Monoclinic NiAg2Cu4 from first principles

The starting structure is that of Cu (Fm-3m), with 1/7 of the Cu replaced by Ni and 2/7 of the Cu replaced by Ag in one ordered arrangement.

How was it computed?
Our DFT code relaxed the cell in r2SCAN, with our DFT code's soft PAW datasets, plane waves to 500 eV, Gaussian smearing of 0.1 eV. That geometry also served for MS-PBEl (VASP). A copy was also relaxed with the hybrid HSE06 (our DFT code) and the machine-learned potential MACE-MPA-0.

Computing times, on virtual CPUs of a shared AMD EPYC server
Method | k-points | One run
r2SCAN (our DFT code) | 12×12×7 | 3 min on 2 CPUs
r2SCAN (VASP) | 12×12×7 | not given
MS-PBEl (VASP) | 12×12×7 | not given
r2SCAN (our DFT code, second run) | 12×12×7 | 1.9 min on 2 CPUs
HSE06 (our DFT code) | 10×10×6 | 2.7 min on 12 CPUs
MACE-MPA-0 | n/a | under 1 s on 1 CPU
PBEsol+DMFT (w2dynamics) | 10×10×6 | not given
One run is the wall time to compute the 7-atom cell from scratch, at fixed geometry with those k-points, plus any analysis of its bands, orbitals and charges, which differs between methods. DMFT's k-points and times are for primitive cells, which can have fewer atoms, and one run covers its bands and all the iterations of its loop.

The properties listed below are for a state with no moment on Ni. HSE06 tends to make a metal's bands too wide and its moments too large, so a GGA is often nearer to measurement. MS-PBEl is a meta-GGA “made simple”, meant for molecules on metals. The density of states is a broadened average over interpolated bands, and can be 20% or more from the value at the Fermi level itself.

Where are the atoms?
Monoclinic, Cm (No. 8), with a = 8.420 Å, b = 3.664 Å, c = 5.940 Å, β = 98.3°
Ni 2a (0.143, 0, 0.429)
Cu 2a (0.008, 0, 0.000), 2a (0.707, 0, 0.150), 2a (0.856, 0, 0.569), 2a (0.572, 0, 0.710)
Ag 2a (0.428, 0, 0.291), 2a (0.286, 0, 0.850)

What does the calculation predict?
Method | Formation energy (eV/atom) | Volume per atom (Å³) | Bulk modulus (GPa) | Density of states within 0.4 eV of E_F (states/eV per atom)
r2SCAN | 0.144 | 12.95 | n/a | 0.42
HSE06 | 0.131 | 13.40 | n/a | 0.28
MACE-MPA-0 | 0.118 | 13.60 | 122 | n/a
MS-PBEl | n/a | n/a | n/a | 0.46

It has no band gap in r2SCAN. It has none in HSE06 either. Dynamical mean-field theory (PBEsol+DMFT in w2dynamics; U = 8.5 eV and J = 0.93 eV on Ni d) describes the paramagnet at 600 K. Such results depend on U and J. The paramagnet is a Fermi liquid. It has a mass enhancement of 1.4 and no large unscreened d moment.

What is known of its stability?
At 0 K, MACE-MPA-0 finds no imaginary vibration in a supercell of 56 atoms. In r2SCAN it is unstable against its elements.